Relaxed structures: MgSnO2

In MgSnO2, every Mg atom was replaced by Cu, Zn or Cd. Each began in the structure of MgSnO2, and the atoms and the lattice relaxed within its symmetry.

ZnSnO2 (Pm), unstable to distortion according to a learned potential, relaxed in PBE+D3(BJ) (VASP):
{"group": "Pm", "cell": {"a": 4.794, "b": 3.399, "c": 11.085, "beta": 93.26}, "sites": [["O", "1a", 0.0216, 0, 0.0032], ["O", "1a", 0.4202, 0, 0.6875], ["O", "1a", 0.7527, 0, 0.349], ["O", "1b", 0.0479, 0.5, 0.8082], ["O", "1b", 0.456, 0.5, 0.4912], ["O", "1b", 0.7832, 0.5, 0.1568], ["Sn", "1a", 0.0404, 0, 0.2078], ["Sn", "1a", 0.7168, 0, 0.5493], ["Sn", "1b", 0.761, 0.5, 0.947], ["Zn", "1a", 0.2704, 0, 0.853], ["Zn", "1b", 0.198, 0.5, 0.6381], ["Zn", "1b", 0.5317, 0.5, 0.3089]]}

CdSnO2 (Pm), unstable to distortion according to a learned potential, relaxed in PBE+D3(BJ) (VASP):
{"group": "Pm", "cell": {"a": 5.098, "b": 3.487, "c": 11.547, "beta": 92.21}, "sites": [["Cd", "1a", 0.3662, 0, 0.8648], ["Cd", "1b", 0.1386, 0.5, 0.6315], ["Cd", "1b", 0.464, 0.5, 0.2926], ["O", "1a", 0.0334, 0, 0.0184], ["O", "1a", 0.4174, 0, 0.6742], ["O", "1a", 0.7389, 0, 0.3447], ["O", "1b", 0.0901, 0.5, 0.8274], ["O", "1b", 0.4563, 0.5, 0.4872], ["O", "1b", 0.79, 0.5, 0.1537], ["Sn", "1a", 0.0034, 0, 0.211], ["Sn", "1a", 0.6783, 0, 0.5386], ["Sn", "1b", 0.8233, 0.5, 0.9559]]}

CdSnO2 (Pm), held on the lattice of MgSnO2, relaxed in PBE+D3(BJ) (VASP):
{"group": "Pm", "cell": {"a": 4.934, "b": 3.5, "c": 11.009, "beta": 90.72}, "sites": [["Cd", "1a", 0.3558, 0, 0.8706], ["Cd", "1b", 0.1351, 0.5, 0.6274], ["Cd", "1b", 0.4598, 0.5, 0.2896], ["O", "1a", 0.0191, 0, 0.0146], ["O", "1a", 0.4211, 0, 0.6766], ["O", "1a", 0.7479, 0, 0.3465], ["O", "1b", 0.0745, 0.5, 0.8245], ["O", "1b", 0.4701, 0.5, 0.4888], ["O", "1b", 0.7998, 0.5, 0.1559], ["Sn", "1a", 0.025, 0, 0.2098], ["Sn", "1a", 0.696, 0, 0.5391], ["Sn", "1b", 0.7958, 0.5, 0.9566]]}
